Relaxed structures: ZrNb2Ti3Ge2Si

Biaxial strain was applied to ZrNb2Ti3Ge2Si in the (010) plane. Positive strain is tensile. Indices refer to the conventional cell of the ordered crystal (Amm2). On the hexagonal axes of the simpler crystal in which Nb and Zr aren't told apart, (010) is of the type {10-10}. The atoms and the rest of the lattice relaxed, so that the only stress is the imposed one.

ZrNb2Ti3Ge2Si (Amm2), -2.4% biaxial strain in the (010) plane, relaxed in r2SCAN (VASP):
{"group": "Amm2", "cell": {"a": 3.571, "b": 12.188, "c": 6.713}, "sites": [["Ge", "4e", 0.5, 0.1703, 0.4971], ["Nb", "4d", 0, 0.2021, 0.1973], ["Si", "2a", 0, 0, 0.0057], ["Ti", "2b", 0.5, 0, 0.2551], ["Ti", "4e", 0.5, 0.1246, 0.8797], ["Zr", "2a", 0, 0, 0.591]]}

ZrNb2Ti3Ge2Si (Amm2), -2.4% biaxial strain in the (010) plane, relaxed in PBEsol (Quantum ESPRESSO):
{"group": "Amm2", "cell": {"a": 3.533, "b": 12.13, "c": 6.66}, "sites": [["Ge", "4e", 0.5, 0.1703, 0.497], ["Nb", "4d", 0, 0.2022, 0.197], ["Si", "2a", 0, 0, 0.0061], ["Ti", "2b", 0.5, 0, 0.2568], ["Ti", "4e", 0.5, 0.125, 0.8792], ["Zr", "2a", 0, 0, 0.5907]]}

ZrNb2Ti3Ge2Si (Amm2), -1.2% biaxial strain in the (010) plane, relaxed in r2SCAN (VASP):
{"group": "Amm2", "cell": {"a": 3.615, "b": 12.083, "c": 6.796}, "sites": [["Ge", "4e", 0.5, 0.1701, 0.4977], ["Nb", "4d", 0, 0.2024, 0.1989], ["Si", "2a", 0, 0, 0.0054], ["Ti", "2b", 0.5, 0, 0.2524], ["Ti", "4e", 0.5, 0.1242, 0.8789], ["Zr", "2a", 0, 0, 0.5913]]}

ZrNb2Ti3Ge2Si (Amm2), -1.2% biaxial strain in the (010) plane, relaxed in PBEsol (Quantum ESPRESSO):
{"group": "Amm2", "cell": {"a": 3.576, "b": 12.021, "c": 6.742}, "sites": [["Ge", "4e", 0.5, 0.1701, 0.4976], ["Nb", "4d", 0, 0.2025, 0.1988], ["Si", "2a", 0, 0, 0.0057], ["Ti", "2b", 0.5, 0, 0.254], ["Ti", "4e", 0.5, 0.1245, 0.8783], ["Zr", "2a", 0, 0, 0.591]]}

ZrNb2Ti3Ge2Si (Amm2), +1.2% biaxial strain in the (010) plane, relaxed in r2SCAN (VASP):
{"group": "Amm2", "cell": {"a": 3.703, "b": 11.884, "c": 6.961}, "sites": [["Ge", "4e", 0.5, 0.1697, 0.4987], ["Nb", "4d", 0, 0.2029, 0.2021], ["Si", "2a", 0, 0, 0.0047], ["Ti", "2b", 0.5, 0, 0.2475], ["Ti", "4e", 0.5, 0.1233, 0.877], ["Zr", "2a", 0, 0, 0.5924]]}

ZrNb2Ti3Ge2Si (Amm2), +1.2% biaxial strain in the (010) plane, relaxed in PBEsol (Quantum ESPRESSO):
{"group": "Amm2", "cell": {"a": 3.663, "b": 11.814, "c": 6.906}, "sites": [["Ge", "4e", 0.5, 0.1697, 0.4987], ["Nb", "4d", 0, 0.2031, 0.2021], ["Si", "2a", 0, 0, 0.005], ["Ti", "2b", 0.5, 0, 0.2487], ["Ti", "4e", 0.5, 0.1235, 0.8763], ["Zr", "2a", 0, 0, 0.592]]}

ZrNb2Ti3Ge2Si (Amm2), +2.4% biaxial strain in the (010) plane, relaxed in r2SCAN (VASP):
{"group": "Amm2", "cell": {"a": 3.747, "b": 11.788, "c": 7.044}, "sites": [["Ge", "4e", 0.5, 0.1694, 0.4992], ["Nb", "4d", 0, 0.2031, 0.2038], ["Si", "2a", 0, 0, 0.0042], ["Ti", "2b", 0.5, 0, 0.2451], ["Ti", "4e", 0.5, 0.1229, 0.8758], ["Zr", "2a", 0, 0, 0.5932]]}

ZrNb2Ti3Ge2Si (Amm2), +2.4% biaxial strain in the (010) plane, relaxed in PBEsol (Quantum ESPRESSO):
{"group": "Amm2", "cell": {"a": 3.706, "b": 11.715, "c": 6.988}, "sites": [["Ge", "4e", 0.5, 0.1695, 0.4992], ["Nb", "4d", 0, 0.2032, 0.2039], ["Si", "2a", 0, 0, 0.0046], ["Ti", "2b", 0.5, 0, 0.2462], ["Ti", "4e", 0.5, 0.1231, 0.8751], ["Zr", "2a", 0, 0, 0.5927]]}

ZrNb2Ti3Ge2Si (Amm2), +2.4% biaxial strain in the (010) plane, other dimensions held, relaxed in r2SCAN (VASP):
{"group": "Amm2", "cell": {"a": 3.747, "b": 11.982, "c": 7.044}, "sites": [["Ge", "4e", 0.5, 0.1696, 0.4988], ["Nb", "4d", 0, 0.2027, 0.2019], ["Si", "2a", 0, 0, 0.0046], ["Ti", "2b", 0.5, 0, 0.2465], ["Ti", "4e", 0.5, 0.1231, 0.8773], ["Zr", "2a", 0, 0, 0.593]]}

ZrNb2Ti3Ge2Si (Amm2), +2.4% biaxial strain in the (010) plane, other dimensions held, relaxed in PBEsol (Quantum ESPRESSO):
{"group": "Amm2", "cell": {"a": 3.706, "b": 11.916, "c": 6.988}, "sites": [["Ge", "4e", 0.5, 0.1697, 0.4987], ["Nb", "4d", 0, 0.2028, 0.202], ["Si", "2a", 0, 0, 0.0049], ["Ti", "2b", 0.5, 0, 0.2477], ["Ti", "4e", 0.5, 0.1233, 0.8767], ["Zr", "2a", 0, 0, 0.5925]]}
